Relaxed structures: Hf3CN2

Films of Hf3CN2 with (10-10) faces were cut to different thicknesses. Each has the bulk's composition, and bare surfaces. Indices refer to the conventional cell of the ordered crystal (P-3m1). On the cubic axes of the simpler crystal in which C and N aren't told apart, (10-10) is of the type {211}. The in-plane lattice was held at the bulk's, and all atoms relaxed.

Hf3CN2 (P-3m1), relaxed in LDA (Quantum ESPRESSO):
{"group": "P-3m1", "cell": {"a": 3.19, "c": 7.788}, "sites": [["C", "1b", 0, 0, 0.5], ["Hf", "1a", 0, 0, 0], ["Hf", "2d", "1/3", "2/3", 0.6649], ["N", "2d", "1/3", "2/3", 0.1616]]}

The (10-10) surface of Hf3CN2 (P-3m1), 5.5 Å film, relaxed in LDA (Quantum ESPRESSO):
12
Lattice="3.1898 0 0 0 7.7885 0 0 0 17.6039" pbc="T T F"
N 0 1.171 6.725
Hf 0 5.285 6.716
Hf 1.595 0.155 7.387
C 1.595 4.051 7.422
Hf 0 2.628 8.172
N 0 6.495 8.376
N 1.595 1.294 9.228
Hf 1.595 5.161 9.432
C 0 3.738 10.182
Hf 0 7.633 10.217
Hf 1.595 2.503 10.888
N 1.595 6.617 10.879

The (10-10) surface of Hf3CN2 (P-3m1), 8.3 Å film, relaxed in LDA (Quantum ESPRESSO):
18
Lattice="3.1898 0 0 0 7.7885 0 0 0 20.3662" pbc="T T F"
N 0 1.206 6.745
Hf 0 5.264 6.684
Hf 1.595 0.171 7.359
C 1.595 4.039 7.412
Hf 0 2.647 8.23
N 0 6.494 8.359
N 1.595 1.25 9.239
Hf 1.595 5.207 9.353
Hf 0 0 10.183
C 0 3.894 10.183
Hf 1.595 2.581 11.014
N 1.595 6.539 11.128
N 0 1.295 12.007
Hf 0 5.142 12.137
C 1.595 3.749 12.954
Hf 1.595 7.617 13.008
N 0 6.582 13.621
Hf 0 2.525 13.683

The (10-10) surface of Hf3CN2 (P-3m1), 11.0 Å film, relaxed in LDA (Quantum ESPRESSO):
24
Lattice="3.1898 0 0 0 7.7885 0 0 0 23.1285" pbc="T T F"
N 0 1.203 6.748
Hf 0 5.249 6.674
Hf 1.595 0.158 7.336
C 1.595 4.026 7.4
Hf 0 2.634 8.248
N 0 6.501 8.355
N 1.595 1.253 9.242
Hf 1.595 5.196 9.333
Hf 0 0.003 10.155
C 0 3.885 10.181
Hf 1.595 2.615 11.08
N 1.595 6.542 11.123
N 0 1.247 12.006
Hf 0 5.173 12.048
C 1.595 3.903 12.947
Hf 1.595 7.786 12.974
Hf 0 2.593 13.795
N 0 6.535 13.887
N 1.595 1.288 14.774
Hf 1.595 5.155 14.88
C 0 3.762 15.728
Hf 0 7.63 15.792
N 1.595 6.586 16.381
Hf 1.595 2.539 16.455
